Relaxed structures: MgCd4S2Se3

In MgCd4S2Se3, every Mg atom was replaced by Be or Hg. Each began in the structure of MgCd4S2Se3, and the atoms and the lattice relaxed within its symmetry.

MgCd4S2Se3 (R3m), relaxed in PBEsol+D3 (SIESTA):
{"group": "R3m", "cell": {"a": 4.191, "c": 51.393}, "sites": [["Cd", "3a", 0, 0, 0.4027], ["Cd", "3a", 0, 0, 0.5964], ["Cd", "3a", 0, 0, 0.7995], ["Cd", "3a", 0, 0, 0.9996], ["Mg", "3a", 0, 0, 0.2018], ["S", "3a", 0, 0, 0.5474], ["S", "3a", 0, 0, 0.7507], ["Se", "3a", 0, 0, 0.1518], ["Se", "3a", 0, 0, 0.3516], ["Se", "3a", 0, 0, 0.9486]]}

BeCd4S2Se3 (R3m), unstable to distortion according to a learned potential, relaxed in PBEsol (our DFT code):
{"group": "R3m", "cell": {"a": 4.079, "c": 51.066}, "sites": [["Be", "3a", 0, 0, 0.1998], ["Cd", "3a", 0, 0, 0.4033], ["Cd", "3a", 0, 0, 0.5924], ["Cd", "3a", 0, 0, 0.803], ["Cd", "3a", 0, 0, 0.9978], ["S", "3a", 0, 0, 0.5433], ["S", "3a", 0, 0, 0.7542], ["Se", "3a", 0, 0, 0.1571], ["Se", "3a", 0, 0, 0.3523], ["Se", "3a", 0, 0, 0.947]]}

HgCd4S2Se3 (R3m), relaxed in r2SCAN (our DFT code):
{"group": "R3m", "cell": {"a": 4.272, "c": 52.303}, "sites": [["Cd", "3a", 0, 0, 0], ["Cd", "3a", 0, 0, 0.4021], ["Cd", "3a", 0, 0, 0.5982], ["Cd", "3a", 0, 0, 0.7987], ["Hg", "3a", 0, 0, 0.201], ["S", "3a", 0, 0, 0.5495], ["S", "3a", 0, 0, 0.75], ["Se", "3a", 0, 0, 0.1498], ["Se", "3a", 0, 0, 0.3513], ["Se", "3a", 0, 0, 0.9494]]}

HgCd4S2Se3 (R3m), relaxed in PBEsol (our DFT code):
{"group": "R3m", "cell": {"a": 4.235, "c": 51.859}, "sites": [["Cd", "3a", 0, 0, 0.2014], ["Cd", "3a", 0, 0, 0.4019], ["Cd", "3a", 0, 0, 0.5979], ["Cd", "3a", 0, 0, 0], ["Hg", "3a", 0, 0, 0.7989], ["S", "3a", 0, 0, 0.25], ["S", "3a", 0, 0, 0.4505], ["Se", "3a", 0, 0, 0.0506], ["Se", "3a", 0, 0, 0.6487], ["Se", "3a", 0, 0, 0.8501]]}

HgCd4S2Se3 (R3m), relaxed in PBEsol+D3 (SIESTA):
{"group": "R3m", "cell": {"a": 4.221, "c": 51.669}, "sites": [["Cd", "3a", 0, 0, 0.0001], ["Cd", "3a", 0, 0, 0.4024], ["Cd", "3a", 0, 0, 0.5979], ["Cd", "3a", 0, 0, 0.7984], ["Hg", "3a", 0, 0, 0.2013], ["S", "3a", 0, 0, 0.5494], ["S", "3a", 0, 0, 0.7498], ["Se", "3a", 0, 0, 0.1499], ["Se", "3a", 0, 0, 0.3515], ["Se", "3a", 0, 0, 0.9494]]}
